Relaxed structures: GaTe

One point defect at a time was put into a sheet of strained GaTe: Ga vacancy; Te-on-Ga antisite; Te vacancy. The perfect cell has 36 atoms. Its lattice was held, and the atoms relaxed.

A sheet of GaTe, under +2.4% of biaxial strain in its plane, relaxed in PBE (GPAW):
36
Lattice="12.6809 0 0 -6.3404 10.9819 0 0 0 17.9966" pbc="T T F"
Te 2.113 1.22 6.53
Te 6.34 1.22 6.53
Te 10.567 1.22 6.53
Te 0 4.881 6.53
Te 4.227 4.881 6.53
Te 8.454 4.881 6.53
Te -2.113 8.542 6.53
Te 2.113 8.542 6.53
Te 6.34 8.542 6.53
Ga 0 0 7.758
Ga 4.227 0 7.758
Ga 8.454 0 7.758
Ga -2.113 3.661 7.758
Ga 2.113 3.661 7.758
Ga 6.34 3.661 7.758
Ga -4.227 7.321 7.758
Ga 0 7.321 7.758
Ga 4.227 7.321 7.758
Ga 0 0 10.239
Ga 4.227 0 10.239
Ga 8.454 0 10.239
Ga -2.113 3.661 10.239
Ga 2.113 3.661 10.239
Ga 6.34 3.661 10.239
Ga -4.227 7.321 10.239
Ga 0 7.321 10.239
Ga 4.227 7.321 10.239
Te 2.113 1.22 11.467
Te 6.34 1.22 11.467
Te 10.567 1.22 11.467
Te 0 4.881 11.467
Te 4.227 4.881 11.467
Te 8.454 4.881 11.467
Te -2.113 8.542 11.467
Te 2.113 8.542 11.467
Te 6.34 8.542 11.467

A neutral Ga vacancy in a sheet of GaTe, under +2.4% of biaxial strain in its plane, 36-atom cell, spin-polarized, relaxed in PBE (GPAW):
35
Lattice="12.6809 0 0 -6.3404 10.9819 0 0 0 17.9966" pbc="T T F"
Te 6.34 1.224 6.532
Te 2.213 1.278 6.521
Te 10.468 1.278 6.521
Te 0 4.896 6.519
Te 4.231 4.879 6.532
Te 8.45 4.879 6.532
Te 6.34 8.427 6.521
Te -2.1 8.534 6.519
Te 2.1 8.534 6.519
Ga 0 0 7.05
Ga -2.098 3.741 7.825
Ga 2.098 3.741 7.825
Ga 6.34 3.661 7.788
Ga -4.15 7.294 7.825
Ga 0 7.321 7.774
Ga 4.15 7.294 7.825
Ga -2.052 10.928 7.825
Ga 2.052 10.928 7.825
Ga 4.177 0.041 10.307
Ga 8.504 0.041 10.307
Ga 2.124 3.597 10.307
Ga 10.557 3.597 10.307
Ga 6.34 3.661 10.269
Ga 0 7.321 10.255
Ga 4.287 7.344 10.307
Ga 8.394 7.344 10.307
Te 2.062 1.19 11.41
Te 10.619 1.19 11.41
Te 6.34 8.601 11.41
Te 6.34 1.223 11.48
Te 0 4.876 11.463
Te 4.23 4.879 11.48
Te 8.451 4.879 11.48
Te -2.118 8.544 11.463
Te 2.118 8.544 11.463

A neutral Te-on-Ga antisite in a sheet of GaTe, under +2.4% of biaxial strain in its plane, 36-atom cell, spin-polarized, relaxed in PBE (GPAW):
36
Lattice="12.6809 0 0 -6.3404 10.9819 0 0 0 17.9966" pbc="T T F"
Te 2.132 1.231 6.485
Te 6.34 1.222 6.515
Te 10.549 1.231 6.485
Te 0 4.886 6.518
Te 4.229 4.88 6.515
Te 8.452 4.88 6.515
Te -2.109 8.539 6.518
Te 2.109 8.539 6.518
Te 6.34 8.52 6.485
Ga 0 0 7.637
Ga -2.111 3.662 7.745
Ga 2.111 3.662 7.745
Ga 6.34 3.661 7.75
Ga -4.225 7.323 7.745
Ga 4.225 7.323 7.745
Ga -2.114 10.979 7.745
Ga 2.114 10.979 7.745
Ga 0 7.321 7.763
Ga 4.254 0.014 10.224
Ga 8.427 0.014 10.224
Ga 2.139 3.677 10.224
Ga 6.34 3.661 10.233
Ga 10.542 3.677 10.224
Ga 0 7.321 10.246
Ga 4.225 7.291 10.224
Ga 8.455 7.291 10.224
Te 0 0 10.337
Te 0 4.866 11.446
Te -2.126 8.549 11.446
Te 2.126 8.549 11.446
Te 6.34 1.214 11.455
Te 4.221 4.884 11.455
Te 8.46 4.884 11.455
Te 2.468 1.425 11.635
Te 10.212 1.425 11.635
Te 6.34 8.132 11.635

A neutral Te vacancy in a sheet of GaTe, under +2.4% of biaxial strain in its plane, 36-atom cell, relaxed in PBE (GPAW):
35
Lattice="12.6809 0 0 -6.3404 10.9819 0 0 0 17.9966" pbc="T T F"
Te 2.113 1.22 6.352
Te 8.454 4.881 6.535
Te 6.344 1.235 6.557
Te 10.564 1.235 6.557
Te -0.014 4.876 6.557
Te 4.241 4.876 6.557
Te -2.124 8.532 6.557
Te 2.113 8.542 6.571
Te 6.351 8.532 6.557
Ga 0.057 0.033 7.697
Ga 4.17 0.033 7.697
Ga 2.113 3.594 7.697
Ga 8.454 0.009 7.776
Ga 6.36 3.672 7.799
Ga 10.548 3.672 7.799
Ga -0.008 7.317 7.776
Ga 4.235 7.317 7.776
Ga 8.454 7.299 7.799
Ga 0.214 0.124 10.207
Ga 4.013 0.124 10.207
Ga 2.113 3.413 10.207
Ga 8.454 0.012 10.263
Ga -2.111 3.659 10.279
Ga 6.338 3.659 10.279
Ga -4.227 7.324 10.279
Ga -0.01 7.315 10.263
Ga 4.237 7.315 10.263
Te 6.254 1.203 11.44
Te 10.654 1.203 11.44
Te 0.058 4.815 11.44
Te 4.169 4.815 11.44
Te -2.142 8.625 11.44
Te 6.369 8.625 11.44
Te 8.454 4.881 11.508
Te 2.113 8.542 11.461
